Relaxed structures: InGaBi2

The Ga and In atoms of InGaBi2 were arranged in different patterns on the sites that they share. All patterns used one cell of 16 atoms with 8 of these sites, and the atoms and the lattice relaxed.

InGaBi2 (Fdd2), relaxed in PBEsol (GPAW):
{"group": "Fdd2", "cell": {"a": 9.211, "b": 9.233, "c": 12.977}, "sites": [["Bi", "16b", 0.0104, 0.2605, 0.1252], ["Ga", "8a", 0, 0, 0.7499], ["In", "8a", 0, 0, 0.2498]]}

InGaBi2 (Pmm2), relaxed in PBEsol (GPAW):
{"group": "Pmm2", "cell": {"a": 4.593, "b": 4.602, "c": 6.541}, "sites": [["Bi", "1b", 0, 0.5, 0.2659], ["Bi", "1c", 0.5, 0, 0.7337], ["Ga", "1d", 0.5, 0.5, 0.5003], ["In", "1a", 0, 0, 0.0002]]}
